Trigonal Al7P2As3N2 from first principles

This crystal was modelled from Al7P2As3Sb2 (R3m; itself made from AlAs by substitution) by replacing Sb by N.

How was it computed?
VASP relaxed the cell in r2SCAN, with PBE PAW potentials (N, Al, P, As), a 520 eV cutoff, Gaussian smearing of 0.1 eV. That geometry also served for the hybrid HSE06 (VASP). A copy was also relaxed with PBEsol (VASP).

Computing times, on virtual CPUs of a shared Intel Xeon server
Method | k-points | One run
r2SCAN (VASP) | 7×7×7 | 2.9 min on 8 CPUs
PBEsol (VASP) | 7×7×7 | 2.5 min on 4 CPUs
MS0 (VASP) | 7×7×7 | 8.1 min on 2 CPUs
HSE06 (VASP) | 4×4×4 | 22 min on 16 CPUs
One run is the wall time to compute the 14-atom cell from scratch, at fixed geometry with those k-points, plus any analysis of its bands, orbitals and charges, which differs between methods.

An atom moved by 1.1 Å as the cell relaxed, so its bonds may not be those that it was built with. A machine-learned potential finds that this structure, once disturbed, distorts and gains at least 138 meV per atom. The formation energy's elemental references include orthorhombic P.

What does the calculation predict?
Property | r2SCAN | HSE06 | PBEsol
Band gap (eV) | 0.02 | 0.32 | 0.00
Formation energy (eV/atom) | −0.622 | n/a | −0.468
Volume per atom (Å³) | 18.36 | n/a | 18.37

The r2SCAN gap is so narrow that the bands may be crossed or inverted.

What is known of its stability?
At 0 K, the machine-learned potential PET-OMat-S finds it unstable, with imaginary vibration in a supercell of 56 atoms (down to 91i cm⁻¹).

Where are the atoms?
The crystal is trigonal, R3m (No. 160, hexagonal axes), with a = 3.722 Å, c = 64.253 Å. Its sites are Al 3a (0, 0, 0.9992), 3a (0, 0, 0.7031), 3a (0, 0, 0.4203), 3a (0, 0, 0.1399), 3a (0, 0, 0.8596), 3a (0, 0, 0.5793), 3a (0, 0, 0.2959); P 3a (0, 0, 0.3837), 3a (0, 0, 0.2594); As 3a (0, 0, 0.1022), 3a (0, 0, 0.8218), 3a (0, 0, 0.5415); N 3a (0, 0, 0.6738), 3a (0, 0, 0.9702).